Zr2Ta2Pt4SiGe3 (Pm)

Zr2Ta2Pt4SiGe3 was modelled from ZrPtSi (Pnma) by replacing 75% of the Si by Ge in an ordered pattern, then making a 1 + 1 superlattice of Zr and Ta (010) planes (on the ordered crystal's own axes).

How was it computed?
Structure relaxed by r2SCAN in the program VASP. Relaxed separately: the machine-learned potential PET-OMAD-S.

Computing times, on virtual CPUs of a shared Intel Xeon server
Method | k-points | One run
r2SCAN (VASP) | 8×5×4 | not given
r2SCAN (GPAW) | 8×5×4 | 5.3 min on 8 CPUs
PET-OMAD-S | n/a | under 1 s on 1 CPU
One run is the wall time to compute the 12-atom cell from scratch, at fixed geometry with those k-points, plus any analysis of its bands, orbitals and charges, which differs between methods.

The density of states is a broadened average over interpolated bands, and can be 20% or more from the value at the Fermi level itself.

What does the calculation predict?
Property | Method and value
Formation energy (eV/atom) | r2SCAN gives −0.809, PET-OMAD-S gives −0.827
Volume per atom (Å³) | r2SCAN gives 16.30, PET-OMAD-S gives 15.99
Bulk modulus (GPa) | PET-OMAD-S gives 190
Density of states within 0.4 eV of E_F (states/eV per atom) | r2SCAN gives 0.45

It has no band gap in r2SCAN, and the states at the Fermi level are mainly Ta d, Pt d and Zr d.

What is known of its stability?
At 0 K, PET-OMAD-S finds no imaginary vibration in a supercell of 48 atoms.

Where are the atoms?
The crystal is monoclinic (Pm). Its primitive cell in extended XYZ format, in Å:
12
Lattice="0 0 -3.9362 0.0144 -6.5499 0 -7.5846 -0.0276 0" pbc="T T T"
Ge -2.903 -1.575 -0.984
Ge -4.788 -5.002 -2.952
Ge -6.594 -1.737 -2.952
Si -0.85 -4.851 -0.984
Ta -5.148 -3.107 -0.984
Ta -6.245 -6.379 -0.984
Zr -2.473 -3.469 -2.952
Zr -1.3 -0.188 -2.952
Pt -0.495 -2.359 -0.984
Pt -7.172 -4.308 -2.952
Pt -4.269 -0.968 -2.952
Pt -3.186 -5.521 -0.984